Relaxed structures: AlTaO4

In AlTaO4, a fraction x of the Ta atoms was replaced by Nb. Every composition used one cell of 12 atoms with 2 of these sites, and the atoms and the lattice relaxed.

AlTaO4 (Cmc21), unstable to distortion according to a learned potential, relaxed in r2SCAN+rVV10:
{"group": "Cmc2_1", "cell": {"a": 3.597, "b": 15.969, "c": 4.909}, "sites": [["Al", "4a", 0, 0.2419, 0.5009], ["O", "4a", 0, 0.1269, 0.3896], ["O", "4a", 0, 0.2637, 0.8752], ["O", "4a", 0, 0.3523, 0.4366], ["O", "4a", 0, 0.4882, 0.0965], ["Ta", "4a", 0, 0.4114, 0.7678]]}

Al2TaNbO8 (Cm), unstable to distortion according to a learned potential, relaxed in r2SCAN:
{"group": "Cm", "cell": {"a": 16.069, "b": 3.585, "c": 4.955, "beta": 90.05}, "sites": [["Al", "2a", 0.2426, 0, 0.5043], ["Al", "2a", 0.2573, 0.5, 0.0022], ["Nb", "2a", 0.0877, 0.5, 0.7344], ["O", "2a", 0.0114, 0.5, 0.398], ["O", "2a", 0.1279, 0, 0.6082], ["O", "2a", 0.1466, 0.5, 0.0579], ["O", "2a", 0.2386, 0.5, 0.6318], ["O", "2a", 0.2621, 0, 0.1309], ["O", "2a", 0.3532, 0, 0.5587], ["O", "2a", 0.3729, 0.5, 0.1089], ["O", "2a", 0.4884, 0, 0.8983], ["Ta", "2a", 0.4115, 0, 0.2331]]}

Al2TaNbO8 (Cm), unstable to distortion according to a learned potential, relaxed in r2SCAN+rVV10:
{"group": "Cm", "cell": {"a": 16.031, "b": 3.582, "c": 4.922, "beta": 90.06}, "sites": [["Al", "2a", 0.2422, 0, 0.5033], ["Al", "2a", 0.2576, 0.5, 0.0013], ["Nb", "2a", 0.0879, 0.5, 0.7345], ["O", "2a", 0.0116, 0.5, 0.398], ["O", "2a", 0.1277, 0, 0.6079], ["O", "2a", 0.1468, 0.5, 0.0613], ["O", "2a", 0.2382, 0.5, 0.6295], ["O", "2a", 0.2625, 0, 0.1288], ["O", "2a", 0.353, 0, 0.5621], ["O", "2a", 0.373, 0.5, 0.1085], ["O", "2a", 0.4881, 0, 0.8983], ["Ta", "2a", 0.4113, 0, 0.2332]]}

AlNbO4 (Cmc21), unstable to distortion according to a learned potential, relaxed in r2SCAN:
{"group": "Cmc2_1", "cell": {"a": 3.567, "b": 16.146, "c": 4.973}, "sites": [["Al", "4a", 0, 0.2431, 0.4934], ["Nb", "4a", 0, 0.4121, 0.7645], ["O", "4a", 0, 0.1282, 0.394], ["O", "4a", 0, 0.2601, 0.8635], ["O", "4a", 0, 0.354, 0.4436], ["O", "4a", 0, 0.4888, 0.1077]]}

AlNbO4 (Cmc21), unstable to distortion according to a learned potential, relaxed in r2SCAN+rVV10:
{"group": "Cmc2_1", "cell": {"a": 3.567, "b": 16.102, "c": 4.937}, "sites": [["Al", "4a", 0, 0.2427, 0.4945], ["Nb", "4a", 0, 0.4119, 0.7643], ["O", "4a", 0, 0.128, 0.3943], ["O", "4a", 0, 0.2607, 0.8662], ["O", "4a", 0, 0.3538, 0.4399], ["O", "4a", 0, 0.4886, 0.1074]]}
